Relaxed structures: U2Pt2Sn

Shear strain was applied to U2Pt2Sn between [100] and [001]. The strain is the decrease of the right angle between them, in hundredths of a radian. Indices refer to the conventional cell of the ordered crystal (P4/mbm). Only the atoms relaxed in the strained cells.

U2Pt2Sn (P4/mbm), spin-polarized, unstable to distortion according to a learned potential, relaxed in PBEsol (our DFT code):
{"group": "P4/mbm", "cell": {"a": 7.624, "c": 3.645}, "sites": [["Pt", "4g", 0.1317, 0.3683, 0], ["Sn", "2a", 0, 0, 0], ["U", "4h", 0.1704, 0.6704, 0.5]]}

U2Pt2Sn (P4/mbm), spin-polarized, unstable to distortion according to a learned potential, relaxed in r2SCAN (our DFT code) (doubtful):
{"group": "P4/mbm", "cell": {"a": 7.825, "c": 3.696}, "sites": [["Pt", "4g", 0.128, 0.372, 0], ["Sn", "2a", 0, 0, 0], ["U", "4h", 0.1743, 0.6743, 0.5]]}

U2Pt2Sn (P4/mbm), +1.5% shear strain between [100] and [001], spin-polarized, relaxed in PBEsol (our DFT code):
{"group": "P2_1/c", "cell": {"a": 3.646, "b": 7.624, "c": 7.624, "beta": 90.86}, "sites": [["Pt", "4e", 0.0009, 0.1317, 0.3683], ["Sn", "2a", 0, 0, 0], ["U", "4e", 0.4994, 0.1704, 0.6704]]}

U2Pt2Sn (P4/mbm), +3% shear strain between [100] and [001], spin-polarized, relaxed in PBEsol (our DFT code):
{"group": "P2_1/c", "cell": {"a": 3.646, "b": 7.624, "c": 7.625, "beta": 91.72}, "sites": [["Pt", "4e", 0.0018, 0.1315, 0.3682], ["Sn", "2a", 0, 0, 0], ["U", "4e", 0.4988, 0.1704, 0.6705]]}

U2Pt2Sn (P4/mbm), +4.5% shear strain between [100] and [001], spin-polarized, relaxed in PBEsol (our DFT code):
{"group": "P2_1/c", "cell": {"a": 3.647, "b": 7.624, "c": 7.626, "beta": 92.58}, "sites": [["Pt", "4e", 0.0028, 0.1313, 0.3681], ["Sn", "2a", 0, 0, 0], ["U", "4e", 0.4982, 0.1704, 0.6707]]}

U2Pt2Sn (P4/mbm), +4.5% shear strain between [100] and [001], spin-polarized, relaxed in r2SCAN (VASP) (doubtful):
{"group": "P2_1/c", "cell": {"a": 3.688, "b": 7.824, "c": 7.826, "beta": 92.58}, "sites": [["Pt", "4e", 0.0033, 0.1263, 0.3695], ["Sn", "2a", 0, 0, 0], ["U", "4e", 0.4968, 0.1685, 0.6787]]}
